AlIn2Si3C3N3 (P31m)

This crystal was built from AlSiCN (P3m1) by replacing 66.7% of the Al by In in an ordered pattern.

r2SCAN: meta-GGA DFT (VASP), gave the structure
HSE06: hybrid DFT (VASP), relaxed for itself
PBEsol: plane-wave DFT (VASP), relaxed for itself

Computing times, on virtual CPUs of a shared Intel Xeon server
Method | k-points | One run
r2SCAN (VASP) | 5×5×5 | 2.5 min on 1 CPU
PBEsol (VASP) | 5×5×5 | 66 s on 1 CPU
PBE0 (VASP) | 3×3×3 | 4.9 min on 16 CPUs
HSE06 (VASP) | 3×3×3 | 3 min on 16 CPUs
RPA@r2SCAN (VASP) | n/a | 89 min on 16 CPUs
One run is the wall time to compute the 12-atom cell from scratch, at fixed geometry with those k-points, plus any analysis of its bands, orbitals and charges, which differs between methods. Semilocal runs correct the energies, forces and stresses of PBE0 (VASP) and HSE06 (VASP) for a coarse k-mesh, and a single run's time leaves them out. The RPA's time for a cell covers about twenty starts of its program, on the primitive cell and several k-meshes, which count as one run.

The formation energy's elemental references include diamond-cubic C. The HSE06 k-mesh is coarse, which can put its gap about 0.05 eV off.

Property | Method and value
Band gap (eV) | r2SCAN gives 2.66, HSE06 gives 3.38, PBEsol gives 2.27
Formation energy (eV/atom) | r2SCAN gives −0.471, HSE06 gives −0.375, PBEsol gives −0.374
Volume per atom (Å³) | r2SCAN gives 11.82, HSE06 gives 11.74, PBEsol gives 11.79
Mean static permittivity | PBEsol gives 10.9
Bulk modulus (GPa) | r2SCAN gives 190, PBEsol gives 185

In r2SCAN the valence edge is mainly C p and N p; the conduction edge is mainly In s and N s.

At 0 K, PBEsol finds no imaginary vibration at the zone centre. Its r2SCAN energy of mixing from AlSiCN and InSiCN in the P3m1 structure is −10 meV/atom. The RPA's numerical error is about 5 meV per atom in a crystal with a clear gap and 15 in one without, or at times three times that, so it doesn't resolve smaller differences. In RPA@r2SCAN (VASP), at the r2SCAN geometry, this crystal's formation energy from the elements is −0.419 eV/atom, and its energy of mixing from AlSiCN and InSiCN in the P3m1 structure is −8.8 meV/atom.

The crystal is trigonal (P31m). Its primitive cell in fractional coordinates:
a, b, c = 5.321, 5.548, 5.548 Å; α, β, γ = 120°, 90°, 90°
C 0.5746 0 0
C 0.6192 0.3333 0.6667
C 0.5746 0.6667 0.3333
N 0.1534 0.3333 0.9709
N 0.1534 0.6376 0.6667
N 0.1534 0.0291 0.3624
In 0.9854 0 0
In 0.9854 0.6667 0.3333
Al 0.0078 0.3333 0.6667
Si 0.4856 0.3333 0.9921
Si 0.4856 0.6588 0.6667
Si 0.4856 0.0079 0.3412